Relaxed structures: Li2In2SiS6

In Li2In2SiS6, every In atom was replaced by Sc or Ga. Each began in the structure of Li2In2SiS6, and the atoms and the lattice relaxed within its symmetry.

Li2In2SiS6 (Cc), relaxed in HSE06:
{"group": "Cc", "cell": {"a": 12.183, "b": 7.101, "c": 12.163, "beta": 110.0}, "sites": [["In", "4a", 0.1536, 0.4316, 0.4962], ["In", "4a", 0.4778, 0.0971, 0.1915], ["Li", "4a", 0.2901, 0.206, 0.841], ["Li", "4a", 0.4979, 0.3989, 0.4997], ["S", "4a", 0.0404, 0.2588, 0.1939], ["S", "4a", 0.103, 0.2725, 0.8817], ["S", "4a", 0.2746, 0.0259, 0.1803], ["S", "4a", 0.2907, 0.4834, 0.7004], ["S", "4a", 0.2966, 0.2476, 0.4364], ["S", "4a", 0.483, 0.2448, 0.0097], ["Si", "4a", 0.2246, 0.2704, 0.2522]]}

Li2In2SiS6 (Cc), relaxed in PBEsol:
{"group": "Cc", "cell": {"a": 12.05, "b": 7.001, "c": 12.033, "beta": 110.3}, "sites": [["In", "4a", 0.156, 0.4279, 0.4957], ["In", "4a", 0.4762, 0.0994, 0.1907], ["Li", "4a", 0.0003, 0.1023, 0.0021], ["Li", "4a", 0.2893, 0.1981, 0.8405], ["S", "4a", 0.0372, 0.2552, 0.1986], ["S", "4a", 0.1042, 0.2687, 0.8829], ["S", "4a", 0.2688, 0.0233, 0.1717], ["S", "4a", 0.2937, 0.4811, 0.7032], ["S", "4a", 0.3009, 0.2361, 0.4386], ["S", "4a", 0.4817, 0.2478, 0.0069], ["Si", "4a", 0.224, 0.2682, 0.2521]]}

Li2In2SiS6 (Cc), relaxed in r2SCAN:
{"group": "Cc", "cell": {"a": 12.176, "b": 7.075, "c": 12.15, "beta": 110.05}, "sites": [["In", "4a", 0.1544, 0.4305, 0.496], ["In", "4a", 0.4769, 0.0978, 0.1913], ["Li", "4a", 0.2901, 0.2055, 0.8408], ["Li", "4a", 0.4983, 0.3988, 0.5005], ["S", "4a", 0.04, 0.2572, 0.1959], ["S", "4a", 0.1032, 0.2706, 0.8818], ["S", "4a", 0.2728, 0.0236, 0.1779], ["S", "4a", 0.2918, 0.4852, 0.7009], ["S", "4a", 0.2977, 0.2435, 0.4368], ["S", "4a", 0.4825, 0.2455, 0.0089], ["Si", "4a", 0.2244, 0.268, 0.2522]]}

Li2In2SiS6 (Cc), relaxed in r2SCAN+D3(BJ)-ATM:
{"group": "Cc", "cell": {"a": 12.102, "b": 6.994, "c": 12.079, "beta": 110.22}, "sites": [["In", "4a", 0.1552, 0.4289, 0.4958], ["In", "4a", 0.4761, 0.0999, 0.1909], ["Li", "4a", 0.29, 0.2037, 0.8409], ["Li", "4a", 0.4988, 0.3978, 0.501], ["S", "4a", 0.0389, 0.2553, 0.1975], ["S", "4a", 0.1038, 0.2678, 0.8823], ["S", "4a", 0.2711, 0.0208, 0.1753], ["S", "4a", 0.293, 0.485, 0.702], ["S", "4a", 0.2992, 0.2385, 0.4376], ["S", "4a", 0.4817, 0.2474, 0.0075], ["Si", "4a", 0.2242, 0.2659, 0.2523]]}

Li2Sc2SiS6 (Cc), relaxed in PBEsol:
{"group": "Cc", "cell": {"a": 11.44, "b": 7.302, "c": 12.244, "beta": 115.31}, "sites": [["Li", "4a", 0.0358, 0.0453, 0.9964], ["Li", "4a", 0.2942, 0.2366, 0.8208], ["S", "4a", 0.027, 0.3424, 0.2362], ["S", "4a", 0.1121, 0.2382, 0.8787], ["S", "4a", 0.2416, 0.0342, 0.1902], ["S", "4a", 0.3048, 0.4777, 0.1851], ["S", "4a", 0.3277, 0.2904, 0.456], ["S", "4a", 0.4855, 0.2246, 0.009], ["Sc", "4a", 0.1401, 0.4512, 0.4609], ["Sc", "4a", 0.4416, 0.1757, 0.1835], ["Si", "4a", 0.2218, 0.2879, 0.2662]]}

Li2Sc2SiS6 (Cc), relaxed in r2SCAN:
{"group": "Cc", "cell": {"a": 11.607, "b": 7.335, "c": 12.327, "beta": 114.59}, "sites": [["Li", "4a", 0.0358, 0.0474, 0.9989], ["Li", "4a", 0.2933, 0.2321, 0.8242], ["S", "4a", 0.0318, 0.3395, 0.2368], ["S", "4a", 0.1094, 0.2406, 0.8781], ["S", "4a", 0.2435, 0.0343, 0.1905], ["S", "4a", 0.3027, 0.4759, 0.1835], ["S", "4a", 0.3253, 0.2907, 0.4519], ["S", "4a", 0.4842, 0.2249, 0.0083], ["Sc", "4a", 0.1405, 0.4486, 0.4614], ["Sc", "4a", 0.4432, 0.1725, 0.1843], ["Si", "4a", 0.2225, 0.2868, 0.2651]]}

Li2Ga2SiS6 (Cc), relaxed in PBEsol:
{"group": "Cc", "cell": {"a": 11.55, "b": 7.052, "c": 11.511, "beta": 108.52}, "sites": [["Ga", "4a", 0.0207, 0.4238, 0.3063], ["Ga", "4a", 0.3464, 0.0647, 0.0032], ["Li", "4a", 0, 0.0908, 0.9989], ["Li", "4a", 0.207, 0.2856, 0.6607], ["S", "4a", 0.0091, 0.2726, 0.4788], ["S", "4a", 0.2065, 0.246, 0.057], ["S", "4a", 0.2074, 0.012, 0.8114], ["S", "4a", 0.2229, 0.478, 0.3251], ["S", "4a", 0.4025, 0.2029, 0.6224], ["S", "4a", 0.4689, 0.2406, 0.3036], ["Si", "4a", 0.2763, 0.2305, 0.2495]]}

Li2Ga2SiS6 (Cc), relaxed in r2SCAN:
{"group": "Cc", "cell": {"a": 11.666, "b": 7.105, "c": 11.603, "beta": 108.26}, "sites": [["Ga", "4a", 0.0195, 0.4256, 0.3055], ["Ga", "4a", 0.3472, 0.0632, 0.0029], ["Li", "4a", 0.0025, 0.0915, 0.0003], ["Li", "4a", 0.2068, 0.2825, 0.6599], ["S", "4a", 0.0079, 0.2753, 0.477], ["S", "4a", 0.2098, 0.2413, 0.0595], ["S", "4a", 0.2098, 0.0095, 0.8132], ["S", "4a", 0.2189, 0.4771, 0.3201], ["S", "4a", 0.4032, 0.2007, 0.6231], ["S", "4a", 0.4662, 0.2399, 0.3056], ["Si", "4a", 0.2761, 0.2308, 0.2499]]}

Li2Ga2SiS6 (Cc), relaxed in r2SCAN+D3(BJ)-ATM:
{"group": "Cc", "cell": {"a": 11.611, "b": 7.029, "c": 11.545, "beta": 108.48}, "sites": [["Ga", "4a", 0.0201, 0.4248, 0.306], ["Ga", "4a", 0.3467, 0.0641, 0.0029], ["Li", "4a", 0.0021, 0.0908, 0.0005], ["Li", "4a", 0.2068, 0.2838, 0.6594], ["S", "4a", 0.0087, 0.2738, 0.4782], ["S", "4a", 0.2086, 0.2445, 0.0585], ["S", "4a", 0.209, 0.0106, 0.8119], ["S", "4a", 0.2201, 0.4792, 0.3221], ["S", "4a", 0.4029, 0.2033, 0.6229], ["S", "4a", 0.4669, 0.242, 0.3049], ["Si", "4a", 0.2761, 0.2321, 0.2497]]}

Li2Ga2SiS6 (Cc), held on the lattice of Li2In2SiS6, relaxed in HSE06:
{"group": "Cc", "cell": {"a": 12.183, "b": 7.101, "c": 12.163, "beta": 110.0}, "sites": [["Ga", "4a", 0.1498, 0.4351, 0.4975], ["Ga", "4a", 0.4852, 0.0759, 0.1955], ["Li", "4a", 0.2902, 0.2108, 0.842], ["Li", "4a", 0.4914, 0.3981, 0.4965], ["S", "4a", 0.0399, 0.2615, 0.1875], ["S", "4a", 0.0968, 0.3023, 0.8771], ["S", "4a", 0.2832, 0.2692, 0.4349], ["S", "4a", 0.284, 0.4787, 0.6862], ["S", "4a", 0.2919, 0.0333, 0.1896], ["S", "4a", 0.4947, 0.2221, 0.0271], ["Si", "4a", 0.2253, 0.2782, 0.2491]]}

Li2Ga2SiS6 (Cc), held on the lattice of Li2In2SiS6, relaxed in PBEsol:
{"group": "Cc", "cell": {"a": 12.05, "b": 7.001, "c": 12.033, "beta": 110.3}, "sites": [["Ga", "4a", 0.1512, 0.4322, 0.4978], ["Ga", "4a", 0.4839, 0.076, 0.1948], ["Li", "4a", 0.2913, 0.2063, 0.8445], ["Li", "4a", 0.4932, 0.4009, 0.4952], ["S", "4a", 0.0368, 0.2575, 0.1884], ["S", "4a", 0.0975, 0.2997, 0.8779], ["S", "4a", 0.2856, 0.2594, 0.4375], ["S", "4a", 0.2867, 0.4761, 0.6888], ["S", "4a", 0.2882, 0.0287, 0.1837], ["S", "4a", 0.4932, 0.2257, 0.0253], ["Si", "4a", 0.2248, 0.2759, 0.249]]}

Li2Ga2SiS6 (Cc), held on the lattice of Li2In2SiS6, relaxed in r2SCAN:
{"group": "Cc", "cell": {"a": 12.176, "b": 7.074, "c": 12.15, "beta": 110.05}, "sites": [["Ga", "4a", 0.1505, 0.4341, 0.4977], ["Ga", "4a", 0.4845, 0.0748, 0.1955], ["Li", "4a", 0.2909, 0.2096, 0.8435], ["Li", "4a", 0.4919, 0.4003, 0.4959], ["S", "4a", 0.0393, 0.2596, 0.188], ["S", "4a", 0.0963, 0.3021, 0.8771], ["S", "4a", 0.2834, 0.2658, 0.4351], ["S", "4a", 0.2847, 0.4798, 0.6864], ["S", "4a", 0.2908, 0.0311, 0.1876], ["S", "4a", 0.4947, 0.2225, 0.0273], ["Si", "4a", 0.225, 0.2763, 0.2488]]}
